Relaxed structures: TaSe2

Superlattices of TaSe2 and TaS2 were built with (0001) interfaces. Each has n planes of Se and then n of S, and n was varied. Each stands free: its atoms and lattice relaxed, so the two kinds of layer share one in-plane lattice. The two pure crystals are given unstrained, in the same structure.

TaSe2 (R3m), relaxed in LDA (GPAW):
{"group": "R3m", "cell": {"a": 3.39, "c": 18.655}, "sites": [["Se", "3a", 0, 0, 0.5775], ["Se", "3a", 0, 0, 0.7556], ["Ta", "3a", 0, 0, 0.0001]]}

TaSe2 (R3m), relaxed in SCAN+rVV10 (VASP):
{"group": "R3m", "cell": {"a": 3.439, "c": 19.379}, "sites": [["Se", "3a", 0, 0, 0.2479], ["Se", "3a", 0, 0, 0.419], ["Ta", "3a", 0, 0, 0]]}

TaSeS (R3m), 1 + 1 superlattice, relaxed in r2SCAN+D3(BJ) (VASP):
{"group": "R3m", "cell": {"a": 3.385, "c": 18.754}, "sites": [["S", "3a", 0, 0, 0.2497], ["Se", "3a", 0, 0, 0.4208], ["Ta", "3a", 0, 0, 0.9963]]}

TaSeS (R3m), 1 + 1 superlattice, relaxed in rev-vdW-DF2 (VASP):
{"group": "R3m", "cell": {"a": 3.383, "c": 18.683}, "sites": [["S", "3a", 0, 0, 0.2484], ["Se", "3a", 0, 0, 0.4222], ["Ta", "3a", 0, 0, 0.9962]]}

TaSeS (R3m), 1 + 1 superlattice, relaxed in LDA (GPAW):
{"group": "R3m", "cell": {"a": 3.329, "c": 18.145}, "sites": [["S", "3a", 0, 0, 0.247], ["Se", "3a", 0, 0, 0.4238], ["Ta", "3a", 0, 0, 0.996]]}

TaSeS (R3m), 1 + 1 superlattice, relaxed in SCAN+rVV10 (VASP):
{"group": "R3m", "cell": {"a": 3.376, "c": 18.875}, "sites": [["S", "3a", 0, 0, 0.7496], ["Se", "3a", 0, 0, 0.5799], ["Ta", "3a", 0, 0, 0.0037]]}

TaSeS (R3m), 2 + 2 superlattice, relaxed in r2SCAN+D3(BJ) (VASP):
{"group": "R3m", "cell": {"a": 3.383, "c": 37.555}, "sites": [["S", "3a", 0, 0, 0.7925], ["S", "3a", 0, 0, 0.874], ["Se", "3a", 0, 0, 0.2885], ["Se", "3a", 0, 0, 0.3782], ["Ta", "3a", 0, 0, 0.0001], ["Ta", "3a", 0, 0, 0.5]]}

TaSeS (R3m), 2 + 2 superlattice, relaxed in rev-vdW-DF2 (VASP):
{"group": "R3m", "cell": {"a": 3.38, "c": 37.415}, "sites": [["S", "3a", 0, 0, 0.1255], ["S", "3a", 0, 0, 0.2082], ["Se", "3a", 0, 0, 0.6209], ["Se", "3a", 0, 0, 0.7122], ["Ta", "3a", 0, 0, 0.5001], ["Ta", "3a", 0, 0, 0.9998]]}

TaSeS (R3m), 2 + 2 superlattice, relaxed in SCAN+rVV10 (VASP):
{"group": "R3m", "cell": {"a": 3.373, "c": 37.646}, "sites": [["S", "3a", 0, 0, 0.1261], ["S", "3a", 0, 0, 0.2074], ["Se", "3a", 0, 0, 0.622], ["Se", "3a", 0, 0, 0.7113], ["Ta", "3a", 0, 0, 0.5], ["Ta", "3a", 0, 0, 0]]}

TaSeS (R3m), 2 + 2 superlattice, relaxed in LDA (SIESTA):
{"group": "R3m", "cell": {"a": 3.335, "c": 36.136}, "sites": [["S", "3a", 0, 0, 0.7908], ["S", "3a", 0, 0, 0.8756], ["Se", "3a", 0, 0, 0.2862], ["Se", "3a", 0, 0, 0.3805], ["Ta", "3a", 0, 0, 0.0001], ["Ta", "3a", 0, 0, 0.5]]}

TaSeS (P3m1), 3 + 3 superlattice, relaxed in r2SCAN+D3(BJ) (VASP):
{"group": "P3m1", "cell": {"a": 3.385, "c": 18.798}, "sites": [["S", "1a", 0, 0, 0.2553], ["S", "1a", 0, 0, 0.4182], ["S", "1b", "1/3", "2/3", 0.5766], ["Se", "1b", "1/3", "2/3", 0.7471], ["Se", "1c", "2/3", "1/3", 0.093], ["Se", "1c", "2/3", "1/3", 0.914], ["Ta", "1a", 0, 0, 0.0034], ["Ta", "1b", "1/3", "2/3", 0.3367], ["Ta", "1c", "2/3", "1/3", 0.6561]]}

TaSeS (P3m1), 3 + 3 superlattice, relaxed in rev-vdW-DF2 (VASP):
{"group": "P3m1", "cell": {"a": 3.382, "c": 18.734}, "sites": [["S", "1a", 0, 0, 0.2545], ["S", "1a", 0, 0, 0.4197], ["S", "1b", "1/3", "2/3", 0.5752], ["Se", "1b", "1/3", "2/3", 0.7485], ["Se", "1c", "2/3", "1/3", 0.0944], ["Se", "1c", "2/3", "1/3", 0.9121], ["Ta", "1a", 0, 0, 0.0031], ["Ta", "1b", "1/3", "2/3", 0.337], ["Ta", "1c", "2/3", "1/3", 0.6559]]}

TaSeS (P3m1), 3 + 3 superlattice, relaxed in SCAN+rVV10 (VASP):
{"group": "P3m1", "cell": {"a": 3.375, "c": 18.946}, "sites": [["S", "1a", 0, 0, 0.2559], ["S", "1a", 0, 0, 0.4175], ["S", "1b", "1/3", "2/3", 0.5764], ["Se", "1b", "1/3", "2/3", 0.7452], ["Se", "1c", "2/3", "1/3", 0.0932], ["Se", "1c", "2/3", "1/3", 0.9158], ["Ta", "1a", 0, 0, 0.0046], ["Ta", "1b", "1/3", "2/3", 0.3367], ["Ta", "1c", "2/3", "1/3", 0.655]]}

TaSeS (P3m1), 3 + 3 superlattice, relaxed in LDA (SIESTA):
{"group": "P3m1", "cell": {"a": 3.337, "c": 18.026}, "sites": [["S", "1a", 0, 0, 0.5776], ["S", "1a", 0, 0, 0.7474], ["S", "1b", "1/3", "2/3", 0.4278], ["Se", "1b", "1/3", "2/3", 0.249], ["Se", "1c", "2/3", "1/3", 0.0911], ["Se", "1c", "2/3", "1/3", 0.9022], ["Ta", "1a", 0, 0, 0.9969], ["Ta", "1b", "1/3", "2/3", 0.6627], ["Ta", "1c", "2/3", "1/3", 0.345]]}

TaSeS (R3m), 4 + 4 superlattice, relaxed in r2SCAN+D3(BJ) (VASP):
{"group": "R3m", "cell": {"a": 3.383, "c": 75.15}, "sites": [["S", "3a", 0, 0, 0.0644], ["S", "3a", 0, 0, 0.1051], ["S", "3a", 0, 0, 0.8117], ["S", "3a", 0, 0, 0.8525], ["Se", "3a", 0, 0, 0.3124], ["Se", "3a", 0, 0, 0.3572], ["Se", "3a", 0, 0, 0.5594], ["Se", "3a", 0, 0, 0.6042], ["Ta", "3a", 0, 0, 0.0014], ["Ta", "3a", 0, 0, 0.2484], ["Ta", "3a", 0, 0, 0.4987], ["Ta", "3a", 0, 0, 0.7514]]}

TaSeS (R3m), 4 + 4 superlattice, relaxed in rev-vdW-DF2 (VASP):
{"group": "R3m", "cell": {"a": 3.38, "c": 74.857}, "sites": [["S", "3a", 0, 0, 0.1473], ["S", "3a", 0, 0, 0.1886], ["S", "3a", 0, 0, 0.8945], ["S", "3a", 0, 0, 0.9358], ["Se", "3a", 0, 0, 0.3954], ["Se", "3a", 0, 0, 0.441], ["Se", "3a", 0, 0, 0.6424], ["Se", "3a", 0, 0, 0.6881], ["Ta", "3a", 0, 0, 0.2485], ["Ta", "3a", 0, 0, 0.5014], ["Ta", "3a", 0, 0, 0.7516], ["Ta", "3a", 0, 0, 0.9986]]}

TaSeS (R3m), 4 + 4 superlattice, relaxed in SCAN+rVV10 (VASP):
{"group": "R3m", "cell": {"a": 3.374, "c": 75.496}, "sites": [["S", "3a", 0, 0, 0.1477], ["S", "3a", 0, 0, 0.1882], ["S", "3a", 0, 0, 0.8949], ["S", "3a", 0, 0, 0.9354], ["Se", "3a", 0, 0, 0.396], ["Se", "3a", 0, 0, 0.4405], ["Se", "3a", 0, 0, 0.6429], ["Se", "3a", 0, 0, 0.6874], ["Ta", "3a", 0, 0, 0.2485], ["Ta", "3a", 0, 0, 0.5014], ["Ta", "3a", 0, 0, 0.7517], ["Ta", "3a", 0, 0, 0.9985]]}

TaSeS (R3m), 4 + 4 superlattice, relaxed in LDA (SIESTA):
{"group": "R3m", "cell": {"a": 3.335, "c": 72.197}, "sites": [["S", "3a", 0, 0, 0.147], ["S", "3a", 0, 0, 0.1895], ["S", "3a", 0, 0, 0.8937], ["S", "3a", 0, 0, 0.9361], ["Se", "3a", 0, 0, 0.3948], ["Se", "3a", 0, 0, 0.442], ["Se", "3a", 0, 0, 0.6414], ["Se", "3a", 0, 0, 0.6886], ["Ta", "3a", 0, 0, 0.2483], ["Ta", "3a", 0, 0, 0.5017], ["Ta", "3a", 0, 0, 0.7518], ["Ta", "3a", 0, 0, 0.9984]]}

TaS2 (R3m), relaxed in r2SCAN+D3(BJ) (VASP):
{"group": "R3m", "cell": {"a": 3.321, "c": 18.304}, "sites": [["S", "3a", 0, 0, 0.2486], ["S", "3a", 0, 0, 0.4182], ["Ta", "3a", 0, 0, 0]]}

TaS2 (R3m), relaxed in rev-vdW-DF2 (VASP):
{"group": "R3m", "cell": {"a": 3.317, "c": 18.228}, "sites": [["S", "3a", 0, 0, 0.5805], ["S", "3a", 0, 0, 0.7527], ["Ta", "3a", 0, 0, 0]]}

TaS2 (R3m), relaxed in LDA (GPAW):
{"group": "R3m", "cell": {"a": 3.269, "c": 17.69}, "sites": [["S", "3a", 0, 0, 0.5788], ["S", "3a", 0, 0, 0.7543], ["Ta", "3a", 0, 0, 0.0001]]}

TaS2 (R3m), relaxed in SCAN+rVV10 (VASP):
{"group": "R3m", "cell": {"a": 3.312, "c": 18.496}, "sites": [["S", "3a", 0, 0, 0.2497], ["S", "3a", 0, 0, 0.4171], ["Ta", "3a", 0, 0, 0]]}
